Relaxed structures: Cd2Hg4STe5

In Cd2Hg4STe5, every Cd atom was replaced by Mg, Zn or Pb. Each began in the structure of Cd2Hg4STe5, and the atoms and the lattice relaxed within its symmetry.

Cd2Hg4STe5 (P3m1), relaxed in r2SCAN+rVV10+SOC (our DFT code):
{"group": "P3m1", "cell": {"a": 4.53, "c": 22.169}, "sites": [["Cd", "1a", 0, 0, 0.5134], ["Cd", "1c", "2/3", "1/3", 0.3414], ["Hg", "1a", 0, 0, 0.9978], ["Hg", "1b", "1/3", "2/3", 0.1696], ["Hg", "1b", "1/3", "2/3", 0.6534], ["Hg", "1c", "2/3", "1/3", 0.8258], ["S", "1a", 0, 0, 0.6274], ["Te", "1a", 0, 0, 0.1239], ["Te", "1b", "1/3", "2/3", 0.2959], ["Te", "1b", "1/3", "2/3", 0.7812], ["Te", "1c", "2/3", "1/3", 0.4679], ["Te", "1c", "2/3", "1/3", 0.9523]]}

Cd2Hg4STe5 (P3m1), relaxed in LDA (CP2K):
{"group": "P3m1", "cell": {"a": 4.5, "c": 22.027}, "sites": [["Cd", "1a", 0, 0, 0.5127], ["Cd", "1c", "2/3", "1/3", 0.3419], ["Hg", "1a", 0, 0, 0.9981], ["Hg", "1b", "1/3", "2/3", 0.1706], ["Hg", "1b", "1/3", "2/3", 0.6524], ["Hg", "1c", "2/3", "1/3", 0.8255], ["S", "1a", 0, 0, 0.6266], ["Te", "1a", 0, 0, 0.1246], ["Te", "1b", "1/3", "2/3", 0.297], ["Te", "1b", "1/3", "2/3", 0.7804], ["Te", "1c", "2/3", "1/3", 0.4681], ["Te", "1c", "2/3", "1/3", 0.9523]]}

Mg2Hg4STe5 (P3m1), relaxed in PBEsol (our DFT code):
{"group": "P3m1", "cell": {"a": 4.518, "c": 21.986}, "sites": [["Hg", "1a", 0, 0, 0.9984], ["Hg", "1b", "1/3", "2/3", 0.1723], ["Hg", "1b", "1/3", "2/3", 0.6503], ["Hg", "1c", "2/3", "1/3", 0.8244], ["Mg", "1a", 0, 0, 0.5131], ["Mg", "1c", "2/3", "1/3", 0.3428], ["S", "1a", 0, 0, 0.6237], ["Te", "1a", 0, 0, 0.1255], ["Te", "1b", "1/3", "2/3", 0.2997], ["Te", "1b", "1/3", "2/3", 0.7789], ["Te", "1c", "2/3", "1/3", 0.469], ["Te", "1c", "2/3", "1/3", 0.9519]]}

Mg2Hg4STe5 (P3m1), relaxed in r2SCAN+rVV10+SOC (our DFT code):
{"group": "P3m1", "cell": {"a": 4.514, "c": 21.981}, "sites": [["Hg", "1a", 0, 0, 0.9985], ["Hg", "1b", "1/3", "2/3", 0.1724], ["Hg", "1b", "1/3", "2/3", 0.6503], ["Hg", "1c", "2/3", "1/3", 0.8245], ["Mg", "1a", 0, 0, 0.5131], ["Mg", "1c", "2/3", "1/3", 0.3428], ["S", "1a", 0, 0, 0.6234], ["Te", "1a", 0, 0, 0.1255], ["Te", "1b", "1/3", "2/3", 0.2999], ["Te", "1b", "1/3", "2/3", 0.7788], ["Te", "1c", "2/3", "1/3", 0.4691], ["Te", "1c", "2/3", "1/3", 0.9518]]}

Mg2Hg4STe5 (P3m1), relaxed in LDA (CP2K):
{"group": "P3m1", "cell": {"a": 4.491, "c": 21.901}, "sites": [["Hg", "1a", 0, 0, 0.998], ["Hg", "1b", "1/3", "2/3", 0.1718], ["Hg", "1b", "1/3", "2/3", 0.6497], ["Hg", "1c", "2/3", "1/3", 0.8239], ["Mg", "1a", 0, 0, 0.514], ["Mg", "1c", "2/3", "1/3", 0.3435], ["S", "1a", 0, 0, 0.6251], ["Te", "1a", 0, 0, 0.1251], ["Te", "1b", "1/3", "2/3", 0.2995], ["Te", "1b", "1/3", "2/3", 0.7783], ["Te", "1c", "2/3", "1/3", 0.4697], ["Te", "1c", "2/3", "1/3", 0.9514]]}

Zn2Hg4STe5 (P3m1), relaxed in PBEsol (our DFT code):
{"group": "P3m1", "cell": {"a": 4.421, "c": 21.717}, "sites": [["Hg", "1a", 0, 0, 0.0026], ["Hg", "1b", "1/3", "2/3", 0.1819], ["Hg", "1b", "1/3", "2/3", 0.6432], ["Hg", "1c", "2/3", "1/3", 0.8235], ["S", "1a", 0, 0, 0.6121], ["Te", "1a", 0, 0, 0.1305], ["Te", "1b", "1/3", "2/3", 0.3101], ["Te", "1b", "1/3", "2/3", 0.773], ["Te", "1c", "2/3", "1/3", 0.4682], ["Te", "1c", "2/3", "1/3", 0.9516], ["Zn", "1a", 0, 0, 0.5058], ["Zn", "1c", "2/3", "1/3", 0.3474]]}

Zn2Hg4STe5 (P3m1), relaxed in r2SCAN+rVV10+SOC (our DFT code):
{"group": "P3m1", "cell": {"a": 4.419, "c": 21.742}, "sites": [["Hg", "1a", 0, 0, 0.0027], ["Hg", "1b", "1/3", "2/3", 0.1818], ["Hg", "1b", "1/3", "2/3", 0.6433], ["Hg", "1c", "2/3", "1/3", 0.8236], ["S", "1a", 0, 0, 0.6126], ["Te", "1a", 0, 0, 0.1302], ["Te", "1b", "1/3", "2/3", 0.3097], ["Te", "1b", "1/3", "2/3", 0.7729], ["Te", "1c", "2/3", "1/3", 0.4683], ["Te", "1c", "2/3", "1/3", 0.9514], ["Zn", "1a", 0, 0, 0.5062], ["Zn", "1c", "2/3", "1/3", 0.3474]]}

Zn2Hg4STe5 (P3m1), relaxed in LDA (CP2K):
{"group": "P3m1", "cell": {"a": 4.392, "c": 21.596}, "sites": [["Hg", "1a", 0, 0, 0.0028], ["Hg", "1b", "1/3", "2/3", 0.1825], ["Hg", "1b", "1/3", "2/3", 0.6424], ["Hg", "1c", "2/3", "1/3", 0.8231], ["S", "1a", 0, 0, 0.6119], ["Te", "1a", 0, 0, 0.1308], ["Te", "1b", "1/3", "2/3", 0.3108], ["Te", "1b", "1/3", "2/3", 0.7722], ["Te", "1c", "2/3", "1/3", 0.4685], ["Te", "1c", "2/3", "1/3", 0.9514], ["Zn", "1a", 0, 0, 0.5058], ["Zn", "1c", "2/3", "1/3", 0.3478]]}

Pb2Hg4STe5 (P3m1), unstable to distortion according to a learned potential, relaxed in PBEsol (our DFT code):
{"group": "P3m1", "cell": {"a": 4.524, "c": 24.25}, "sites": [["Hg", "1a", 0, 0, 0.9914], ["Hg", "1b", "1/3", "2/3", 0.1477], ["Hg", "1b", "1/3", "2/3", 0.6765], ["Hg", "1c", "2/3", "1/3", 0.8342], ["Pb", "1a", 0, 0, 0.5311], ["Pb", "1c", "2/3", "1/3", 0.3305], ["S", "1a", 0, 0, 0.6535], ["Te", "1a", 0, 0, 0.1085], ["Te", "1b", "1/3", "2/3", 0.2658], ["Te", "1b", "1/3", "2/3", 0.7946], ["Te", "1c", "2/3", "1/3", 0.4647], ["Te", "1c", "2/3", "1/3", 0.9513]]}

Pb2Hg4STe5 (P3m1), unstable to distortion according to a learned potential, relaxed in SOGGA (VASP):
{"group": "P3m1", "cell": {"a": 4.501, "c": 24.208}, "sites": [["Hg", "1a", 0, 0, 0.9916], ["Hg", "1b", "1/3", "2/3", 0.1479], ["Hg", "1b", "1/3", "2/3", 0.6765], ["Hg", "1c", "2/3", "1/3", 0.8344], ["Pb", "1a", 0, 0, 0.5313], ["Pb", "1c", "2/3", "1/3", 0.3307], ["S", "1a", 0, 0, 0.6537], ["Te", "1a", 0, 0, 0.1083], ["Te", "1b", "1/3", "2/3", 0.2655], ["Te", "1b", "1/3", "2/3", 0.7945], ["Te", "1c", "2/3", "1/3", 0.4644], ["Te", "1c", "2/3", "1/3", 0.9511]]}

Pb2Hg4STe5 (P3m1), unstable to distortion according to a learned potential, relaxed in r2SCAN+rVV10+SOC (our DFT code):
{"group": "P3m1", "cell": {"a": 4.506, "c": 24.449}, "sites": [["Hg", "1a", 0, 0, 0.9913], ["Hg", "1b", "1/3", "2/3", 0.1469], ["Hg", "1b", "1/3", "2/3", 0.6769], ["Hg", "1c", "2/3", "1/3", 0.8348], ["Pb", "1a", 0, 0, 0.5317], ["Pb", "1c", "2/3", "1/3", 0.3295], ["S", "1a", 0, 0, 0.6559], ["Te", "1a", 0, 0, 0.1076], ["Te", "1b", "1/3", "2/3", 0.2641], ["Te", "1b", "1/3", "2/3", 0.7953], ["Te", "1c", "2/3", "1/3", 0.4647], ["Te", "1c", "2/3", "1/3", 0.9512]]}

Pb2Hg4STe5 (P3m1), unstable to distortion according to a learned potential, relaxed in LDA (CP2K):
{"group": "P3m1", "cell": {"a": 4.482, "c": 24.05}, "sites": [["Hg", "1a", 0, 0, 0.9918], ["Hg", "1b", "1/3", "2/3", 0.1495], ["Hg", "1b", "1/3", "2/3", 0.6745], ["Hg", "1c", "2/3", "1/3", 0.8335], ["Pb", "1a", 0, 0, 0.531], ["Pb", "1c", "2/3", "1/3", 0.3316], ["S", "1a", 0, 0, 0.6521], ["Te", "1a", 0, 0, 0.1092], ["Te", "1b", "1/3", "2/3", 0.2677], ["Te", "1b", "1/3", "2/3", 0.7929], ["Te", "1c", "2/3", "1/3", 0.4654], ["Te", "1c", "2/3", "1/3", 0.9508]]}

Pb2Hg4STe5 (P3m1), held on the lattice of Cd2Hg4STe5, relaxed in r2SCAN (our DFT code):
{"group": "P3m1", "cell": {"a": 4.573, "c": 22.363}, "sites": [["Hg", "1a", 0, 0, 0.9862], ["Hg", "1b", "1/3", "2/3", 0.1436], ["Hg", "1b", "1/3", "2/3", 0.6685], ["Hg", "1c", "2/3", "1/3", 0.8273], ["Pb", "1a", 0, 0, 0.5358], ["Pb", "1c", "2/3", "1/3", 0.3327], ["S", "1a", 0, 0, 0.6623], ["Te", "1a", 0, 0, 0.1104], ["Te", "1b", "1/3", "2/3", 0.2682], ["Te", "1b", "1/3", "2/3", 0.7938], ["Te", "1c", "2/3", "1/3", 0.4697], ["Te", "1c", "2/3", "1/3", 0.9516]]}

Pb2Hg4STe5 (P3m1), held on the lattice of Cd2Hg4STe5, relaxed in PBEsol (our DFT code):
{"group": "P3m1", "cell": {"a": 4.528, "c": 22.148}, "sites": [["Hg", "1a", 0, 0, 0.9861], ["Hg", "1b", "1/3", "2/3", 0.1443], ["Hg", "1b", "1/3", "2/3", 0.6658], ["Hg", "1c", "2/3", "1/3", 0.8264], ["Pb", "1a", 0, 0, 0.5374], ["Pb", "1c", "2/3", "1/3", 0.334], ["S", "1a", 0, 0, 0.6637], ["Te", "1a", 0, 0, 0.1103], ["Te", "1b", "1/3", "2/3", 0.2692], ["Te", "1b", "1/3", "2/3", 0.7917], ["Te", "1c", "2/3", "1/3", 0.4706], ["Te", "1c", "2/3", "1/3", 0.9506]]}

Pb2Hg4STe5 (P3m1), held on the lattice of Cd2Hg4STe5, relaxed in r2SCAN+rVV10+SOC (our DFT code):
{"group": "P3m1", "cell": {"a": 4.53, "c": 22.167}, "sites": [["Hg", "1a", 0, 0, 0.9853], ["Hg", "1b", "1/3", "2/3", 0.1427], ["Hg", "1b", "1/3", "2/3", 0.6666], ["Hg", "1c", "2/3", "1/3", 0.8265], ["Pb", "1a", 0, 0, 0.5381], ["Pb", "1c", "2/3", "1/3", 0.3332], ["S", "1a", 0, 0, 0.6654], ["Te", "1a", 0, 0, 0.1097], ["Te", "1b", "1/3", "2/3", 0.2677], ["Te", "1b", "1/3", "2/3", 0.7931], ["Te", "1c", "2/3", "1/3", 0.4706], ["Te", "1c", "2/3", "1/3", 0.951]]}

Pb2Hg4STe5 (P3m1), held on the lattice of Cd2Hg4STe5, relaxed in LDA (CP2K):
{"group": "P3m1", "cell": {"a": 4.5, "c": 22.027}, "sites": [["Hg", "1a", 0, 0, 0.9865], ["Hg", "1b", "1/3", "2/3", 0.1469], ["Hg", "1b", "1/3", "2/3", 0.6624], ["Hg", "1c", "2/3", "1/3", 0.8251], ["Pb", "1a", 0, 0, 0.5373], ["Pb", "1c", "2/3", "1/3", 0.3358], ["S", "1a", 0, 0, 0.6626], ["Te", "1a", 0, 0, 0.111], ["Te", "1b", "1/3", "2/3", 0.272], ["Te", "1b", "1/3", "2/3", 0.7889], ["Te", "1c", "2/3", "1/3", 0.4718], ["Te", "1c", "2/3", "1/3", 0.9496]]}
